Computed properties of PbTi2SnO6 (R32)

This crystal was built from SrTi2HfO6 (R32; itself made from LaAlO3 by substitution) by replacing Sr by Pb, then replacing Hf by Sn.

PBE: plane-wave DFT (VASP), gave the structure
SevenNet-0: machine-learned potential, relaxed for itself
r2SCAN: meta-GGA DFT (VASP), at the PBE geometry

Computing times, on virtual CPUs of a shared server
Method | k-points | One run
PBE (VASP) | 7×7×7 | 2.9 min on 2 CPUs
r2SCAN (VASP) | 7×7×7 | 5.4 min on 2 CPUs
SevenNet-0 | n/a | under 1 s on 1 CPU
One run is the wall time to compute the 10-atom cell from scratch, at fixed geometry with those k-points, plus any analysis of its bands, orbitals and charges, which differs between methods.

A machine-learned potential finds that this structure, once disturbed, distorts and gains at least 69 meV per atom. Spin-orbit coupling is left out of the properties listed below, though the crystal holds Pb.

The crystal is trigonal (R32). Its primitive cell in extended XYZ format, in Å:
10
Lattice="2.8006 1.617 4.5535 -2.8006 1.617 4.5535 0 -3.2339 4.5535" pbc="T T T"
O 1.492 -0.649 4.554
O -1.308 -0.968 4.554
O -0.184 1.617 4.554
O 1.288 2.23 6.83
O -2.575 0 6.83
O 1.288 -2.23 6.83
Ti 0 0 10.244
Ti 0 0 3.417
Pb 0 0 0
Sn 0 0 6.83

At 0 K, SevenNet-0 finds it unstable, with imaginary vibration at the zone centre (down to 190i cm⁻¹).

Property | PBE | SevenNet-0 | r2SCAN
Band gap (eV) | 1.12 | n/a | 1.35
Formation energy (eV/atom) | −2.258 | −2.278 | n/a
Volume per atom (Å³) | 12.37 | 12.38 | n/a
Harmonic-mean hole mass (m_e) | 0.50 | n/a | 0.51

In PBE the gap is direct; the valence edge is mainly O p and Sn s; the conduction edge is mainly Ti d.